Relaxed structures: In4NP2As

Films of In4NP2As with (11-20) faces were cut to different thicknesses. Each has the bulk's composition, and bare surfaces. Indices refer to the conventional cell of the ordered crystal (R3m). The in-plane lattice was held at the bulk's, and all atoms relaxed.

The (11-20) surface of In4NP2As (R3m), 4.1 Å film, relaxed in PBE (Quantum ESPRESSO):
16
Lattice="13.6885 0.0012 0 -1.2229 6.9784 0 0 0 15.047" pbc="T T F"
As 0.821 1.263 6.063
P 10.624 3.285 6.144
P 6.85 5.237 6.155
In 12.997 3.192 7.094
In 9.196 5.155 7.157
In 3.191 1.379 7.262
N 3.306 6.747 7.253
In 5.383 6.895 7.401
In 5.995 3.405 7.646
N 3.917 3.258 7.794
In 2.58 4.869 7.785
In 9.807 1.666 7.89
In 12.385 6.681 7.953
P 7.461 1.748 8.892
P 10.012 6.774 8.903
As 0.209 4.752 8.984

The (11-20) surface of In4NP2As (R3m), 6.1 Å film, relaxed in PBE (Quantum ESPRESSO):
24
Lattice="13.6885 0.0012 0 -1.2229 6.9784 0 0 0 17.094" pbc="T T F"
As 0.847 1.222 6.084
P 10.52 3 6.173
P 6.637 4.743 6.205
In 12.997 3.278 6.67
In 9.115 5.034 6.765
In 5.342 6.822 6.813
N 3.248 6.767 6.865
In 3.335 1.586 6.996
In 0.138 0.251 8.547
P 7.478 1.528 8.547
In 10.018 1.995 8.547
N 3.833 3.198 8.547
In 6.014 3.659 8.547
As 0.208 4.911 8.547
In 2.842 5.342 8.547
P 10.023 6.693 8.547
In 3.335 1.586 10.098
N 3.248 6.767 10.229
In 9.115 5.034 10.329
In 5.342 6.822 10.281
In 12.997 3.278 10.425
P 10.52 3 10.921
P 6.637 4.743 10.889
As 0.847 1.222 11.01

The (11-20) surface of In4NP2As (R3m), 8.2 Å film, relaxed in PBE (Quantum ESPRESSO):
32
Lattice="13.6885 0.0012 0 -1.2229 6.9784 0 0 0 19.141" pbc="T T F"
As 0.918 1.241 5.969
P 10.526 3 6.136
P 6.593 4.761 6.13
In 13.009 3.198 6.752
In 9.053 4.972 6.812
In 5.349 6.79 6.978
N 3.254 6.788 7.126
In 3.26 1.569 7.223
In 0.062 0.072 8.233
In 9.973 1.91 8.413
In 5.988 3.606 8.394
P 9.991 6.637 8.503
P 7.433 1.497 8.648
N 3.836 3.174 8.611
As 0.188 4.817 8.631
In 2.836 5.293 8.609
As 0.799 1.328 10.51
In 3.448 1.804 10.532
P 6.821 4.987 10.493
N 3.224 6.664 10.53
P 10.603 3.148 10.638
In 6.6 0.117 10.747
In 9.362 5.399 10.728
In -0.549 3.562 10.908
In 2.649 5.058 11.918
N 3.865 3.299 12.015
In 5.96 3.301 12.163
In 9.665 1.483 12.329
In 12.397 6.687 12.389
P 7.204 1.272 13.011
P 9.915 6.49 13.005
As 0.306 4.73 13.172

The (11-20) surface of In4NP2As (R3m), 10.2 Å film, relaxed in PBE (Quantum ESPRESSO):
40
Lattice="13.6885 0.0012 0 -1.2229 6.9784 0 0 0 21.188" pbc="T T F"
As 0.942 1.205 6.014
P 10.498 2.955 6.094
P 6.544 4.691 6.162
In 12.988 3.165 6.64
In 9.03 4.929 6.76
In 5.283 6.739 6.921
N 3.212 6.781 7.205
In 3.247 1.572 7.32
In 0.077 0.075 8.314
In 9.957 1.885 8.399
As 0.223 4.818 8.446
P 9.982 6.62 8.437
P 7.425 1.473 8.529
In 5.994 3.599 8.48
N 3.838 3.174 8.761
In 2.835 5.333 8.78
In 6.639 0.117 10.594
As 0.834 1.29 10.594
In 3.51 1.872 10.594
P 10.579 3.111 10.594
In -0.586 3.522 10.594
P 6.75 4.902 10.594
In 9.313 5.349 10.594
N 3.253 6.632 10.594
N 3.838 3.174 12.427
In 2.835 5.333 12.408
P 7.425 1.473 12.659
In 5.994 3.599 12.708
As 0.223 4.818 12.742
In 9.957 1.885 12.789
P 9.982 6.62 12.752
In 0.077 0.075 12.874
In 3.247 1.572 13.868
N 3.212 6.781 13.983
In 5.283 6.739 14.267
In 9.03 4.929 14.428
In 12.988 3.165 14.548
P 6.544 4.691 15.026
P 10.498 2.955 15.094
As 0.942 1.205 15.174
